Relaxed structures: Al4C3

Biaxial strain was applied to Al4C3 in the (0001) plane. Positive strain is tensile. The atoms and the rest of the lattice relaxed, so that the only stress is the imposed one.

Al4C3 (R-3m), -0.8% biaxial strain in the (0001) plane, relaxed in PBEsol (VASP):
{"group": "R-3m", "cell": {"a": 3.312, "c": 25.045}, "sites": [["Al", "6c", 0, 0, 0.13], ["Al", "6c", 0, 0, 0.2935], ["C", "3a", 0, 0, 0], ["C", "6c", 0, 0, 0.2168]]}

Al4C3 (R-3m), -1.6% biaxial strain in the (0001) plane, relaxed in PBEsol (VASP):
{"group": "R-3m", "cell": {"a": 3.285, "c": 25.106}, "sites": [["Al", "6c", 0, 0, 0.13], ["Al", "6c", 0, 0, 0.2935], ["C", "3a", 0, 0, 0], ["C", "6c", 0, 0, 0.217]]}

Al4C3 (R-3m), -2.4% biaxial strain in the (0001) plane, relaxed in PBEsol (VASP):
{"group": "R-3m", "cell": {"a": 3.259, "c": 25.168}, "sites": [["Al", "6c", 0, 0, 0.13], ["Al", "6c", 0, 0, 0.2935], ["C", "3a", 0, 0, 0], ["C", "6c", 0, 0, 0.2172]]}

Al4C3 (R-3m), -2.4% biaxial strain in the (0001) plane, other dimensions held, relaxed in PBEsol (VASP):
{"group": "R-3m", "cell": {"a": 3.259, "c": 24.986}, "sites": [["Al", "6c", 0, 0, 0.13], ["Al", "6c", 0, 0, 0.2935], ["C", "3a", 0, 0, 0], ["C", "6c", 0, 0, 0.2171]]}
